BaSrLa2Se6 (Cm)

This crystal was derived from BaScTe3 (C2/m) by replacing 50% of the Ba by Sr in an ordered pattern, then replacing Te by Se, then replacing Sc by La.

r2SCAN: meta-GGA DFT (our DFT code), gave the structure
HSE06: hybrid DFT (VASP), at the r2SCAN geometry
PBEsol: plane-wave DFT (our DFT code), relaxed for itself

Computing times, on virtual CPUs of a shared Intel Xeon server
Method | k-points | One run
r2SCAN (our DFT code) | 5×5×4 | 3.4 min on 2 CPUs
PBEsol (our DFT code) | 5×5×4 | 4.1 min on 1 CPU
TASK (VASP) | 5×5×4 | not given
HSE06 (VASP) | 3×3×2 | not given
HSE12+SOC (our DFT code) | 3×3×2 | 8.8 min on 6 CPUs
One run is the wall time to compute the 10-atom cell from scratch, at fixed geometry with those k-points, plus any analysis of its bands, orbitals and charges, which differs between methods.

Property | r2SCAN | HSE06 | PBEsol
Band gap (eV) | 2.64 | 3.15 | 2.19
Formation energy (eV/atom) | −1.998 | n/a | −1.709
Volume per atom (Å³) | 36.80 | n/a | 35.06
Mean static permittivity | 11.4 | n/a | 12.9
Bulk modulus (GPa) | n/a | n/a | 31
Long-wavelength refractive index | 2.32 | n/a | 2.53

In r2SCAN the gap is nearly direct; the valence edge is mainly Se p; the conduction edge is mainly Se p and La d. The machine-learned potential MACE-MPA-0+D3(BJ) has no result, as it relaxes the crystal to another structure.

At 0 K, r2SCAN finds no imaginary vibration at the zone centre.

data_BaSrLa2Se6
_symmetry_space_group_name_H-M 'Cm'
_symmetry_Int_Tables_number 8
_cell_length_a 16.523
_cell_length_b 5.668
_cell_length_c 8.27
_cell_angle_alpha 90
_cell_angle_beta 108.15
_cell_angle_gamma 90
loop_
_atom_site_label
_atom_site_fract_x
_atom_site_fract_y
_atom_site_fract_z
La1 0.6455 0 0.8801
La2 0.3556 0 0.1228
Se1 0.8365 0 0.0286
Se2 0.1667 0 0.9688
Se3 0.6631 0 0.5468
Se4 0.3431 0 0.4633
Se5 0.542 0 0.1438
Se6 0.4534 0 0.8389
Sr1 0.8579 0 0.6655
Ba1 0.1361 0 0.3415

Ba has 6 Se at 3.25 to 3.40 Å; Sr has 6 Se at 3.06 to 3.34 Å; La has 6 Se at 2.86 to 3.24 Å.